Relaxed structures: PbGe7

One point defect at a time was put into PbGe7: Ge vacancy (site 2 of 7); Ge vacancy (site 3 of 7); Pb vacancy. The perfect cell has 32 atoms. Its lattice was held, and the atoms relaxed.

A neutral Ge vacancy (site 2 of 7) in PbGe7 (P3m1), 32-atom cell, relaxed in PBEsol (GPAW):
{"group": "P3m1", "cell": {"a": 8.212, "c": 13.645}, "sites": [["Ge", "1a", 0, 0, 0.1042], ["Ge", "1a", 0, 0, 0.4366], ["Ge", "1a", 0, 0, 0.9248], ["Ge", "1b", "1/3", "2/3", 0.6291], ["Ge", "1c", "2/3", "1/3", 0.1648], ["Ge", "1c", "2/3", "1/3", 0.3485], ["Ge", "3d", 0.0005, 0.5002, 0.1055], ["Ge", "3d", 0.0026, 0.5013, 0.4063], ["Ge", "3d", 0.1622, 0.3244, 0.3525], ["Ge", "3d", 0.1652, 0.3303, 0.1668], ["Ge", "3d", 0.283, 0.1415, 0.6221], ["Ge", "3d", 0.501, 0.002, 0.9243], ["Ge", "3d", 0.5057, 0.0114, 0.588], ["Pb", "1b", "1/3", "2/3", 0.8318], ["Pb", "3d", 0.3304, 0.1652, 0.8268]]}

A neutral Ge vacancy (site 3 of 7) in PbGe7 (P3m1), 32-atom cell, relaxed in PBEsol (GPAW):
{"group": "P3m1", "cell": {"a": 8.212, "c": 13.645}, "sites": [["Ge", "1a", 0, 0, 0.0747], ["Ge", "1a", 0, 0, 0.4007], ["Ge", "1a", 0, 0, 0.582], ["Ge", "1b", "1/3", "2/3", 0.6461], ["Ge", "1c", "2/3", "1/3", 0.1618], ["Ge", "1c", "2/3", "1/3", 0.3455], ["Ge", "3d", 0.0005, 0.5002, 0.5859], ["Ge", "3d", 0.0015, 0.5008, 0.4026], ["Ge", "3d", 0.003, 0.5015, 0.103], ["Ge", "3d", 0.1603, 0.3206, 0.1557], ["Ge", "3d", 0.1658, 0.3315, 0.3416], ["Ge", "3d", 0.3316, 0.1658, 0.6443], ["Ge", "3d", 0.5112, 0.0224, 0.9234], ["Pb", "1b", "1/3", "2/3", 0.8487], ["Pb", "3d", 0.2717, 0.1358, 0.8488]]}

A neutral Pb vacancy in PbGe7 (P3m1), 32-atom cell, relaxed in PBEsol (GPAW):
{"group": "P3m1", "cell": {"a": 8.212, "c": 13.645}, "sites": [["Ge", "1a", 0, 0, 0.6648], ["Ge", "1b", "1/3", "2/3", 0.1478], ["Ge", "1b", "1/3", "2/3", 0.338], ["Ge", "1c", "2/3", "1/3", 0.1036], ["Ge", "1c", "2/3", "1/3", 0.406], ["Ge", "1c", "2/3", "1/3", 0.5894], ["Ge", "1c", "2/3", "1/3", 0.9239], ["Ge", "3d", 0.0043, 0.5022, 0.6436], ["Ge", "3d", 0.1119, 0.2238, 0.9137], ["Ge", "3d", 0.1621, 0.3242, 0.5875], ["Ge", "3d", 0.1631, 0.3261, 0.0926], ["Ge", "3d", 0.1672, 0.3344, 0.4038], ["Ge", "3d", 0.3293, 0.1647, 0.1616], ["Ge", "3d", 0.3324, 0.1662, 0.3457], ["Pb", "3d", 0.0283, 0.5142, 0.8471]]}
